Relaxed structures: WMo2SSe5

In WMo2SSe5, a fraction x of the Se atoms was replaced by Te. Every composition used one cell of 9 atoms with 5 of these sites, and the atoms and the lattice relaxed.

WMo2SSe5 (Cm), relaxed in r2SCAN+rVV10 (VASP):
{"group": "Cm", "cell": {"a": 17.08, "b": 3.287, "c": 6.786, "beta": 106.15}, "sites": [["Mo", "2a", 0.1125, 0, 0.0016], ["Mo", "2a", 0.4447, 0, 0.0043], ["S", "2a", 0.2483, 0, 0.2331], ["Se", "2a", 0.0275, 0.5, 0.7482], ["Se", "2a", 0.0853, 0.5, 0.2581], ["Se", "2a", 0.1942, 0, 0.7419], ["Se", "2a", 0.3607, 0.5, 0.7481], ["Se", "2a", 0.4161, 0.5, 0.2598], ["W", "2a", 0.277, 0.5, 0.002]]}

WMo2SSe5 (Cm), relaxed in rev-vdW-DF2 (VASP):
{"group": "Cm", "cell": {"a": 17.057, "b": 3.283, "c": 6.738, "beta": 106.24}, "sites": [["Mo", "2a", 0.1125, 0, 0.0016], ["Mo", "2a", 0.4447, 0, 0.0042], ["S", "2a", 0.2486, 0, 0.2373], ["Se", "2a", 0.027, 0.5, 0.7437], ["Se", "2a", 0.0858, 0.5, 0.2626], ["Se", "2a", 0.1937, 0, 0.7373], ["Se", "2a", 0.3602, 0.5, 0.7434], ["Se", "2a", 0.4168, 0.5, 0.2645], ["W", "2a", 0.277, 0.5, 0.0024]]}

WMo2STeSe4 (Cm), relaxed in rev-vdW-DF2 (VASP):
{"group": "Cm", "cell": {"a": 17.229, "b": 3.322, "c": 6.889, "beta": 107.16}, "sites": [["Mo", "2a", 0.0531, 0.5, 0.9931], ["Mo", "2a", 0.3868, 0.5, 0.9911], ["S", "2a", 0.2498, 0.5, 0.7641], ["Se", "2a", 0.0822, 0, 0.7439], ["Se", "2a", 0.3093, 0.5, 0.2524], ["Se", "2a", 0.4121, 0, 0.736], ["Se", "2a", 0.4714, 0, 0.2454], ["Te", "2a", 0.1446, 0, 0.2824], ["W", "2a", 0.2244, 0, 0.9947]]}

WMo2STe3Se2 (Cm), relaxed in rev-vdW-DF2 (VASP):
{"group": "Cm", "cell": {"a": 17.52, "b": 3.394, "c": 7.147, "beta": 102.86}, "sites": [["Mo", "2a", 0.112, 0, 0.9923], ["Mo", "2a", 0.4446, 0, 0.0068], ["S", "2a", 0.2406, 0, 0.2036], ["Se", "2a", 0.0314, 0.5, 0.7648], ["Se", "2a", 0.3693, 0.5, 0.7709], ["Te", "2a", 0.084, 0.5, 0.2672], ["Te", "2a", 0.1982, 0, 0.7177], ["Te", "2a", 0.4102, 0.5, 0.277], ["W", "2a", 0.2761, 0.5, 0.9966]]}

WMo2STe4Se (Cm), relaxed in rev-vdW-DF2 (VASP):
{"group": "Cm", "cell": {"a": 17.752, "b": 3.435, "c": 7.279, "beta": 105.26}, "sites": [["Mo", "2a", 0.1129, 0, 0.0006], ["Mo", "2a", 0.447, 0, 0.0066], ["S", "2a", 0.2444, 0, 0.2075], ["Se", "2a", 0.0313, 0.5, 0.7732], ["Te", "2a", 0.0884, 0.5, 0.27], ["Te", "2a", 0.1916, 0, 0.7275], ["Te", "2a", 0.3621, 0.5, 0.7434], ["Te", "2a", 0.4145, 0.5, 0.2676], ["W", "2a", 0.274, 0.5, 0.0006]]}

WMo2STe5 (Cm), relaxed in rev-vdW-DF2 (VASP):
{"group": "Cm", "cell": {"a": 18.02, "b": 3.474, "c": 7.311, "beta": 105.42}, "sites": [["Mo", "2a", 0.0548, 0.5, 0.9896], ["Mo", "2a", 0.3843, 0.5, 0.9965], ["S", "2a", 0.2546, 0.5, 0.7892], ["Te", "2a", 0.0861, 0, 0.7309], ["Te", "2a", 0.1392, 0, 0.2493], ["Te", "2a", 0.3053, 0.5, 0.2668], ["Te", "2a", 0.4121, 0, 0.7351], ["Te", "2a", 0.4717, 0, 0.2515], ["W", "2a", 0.2256, 0, 0.9941]]}
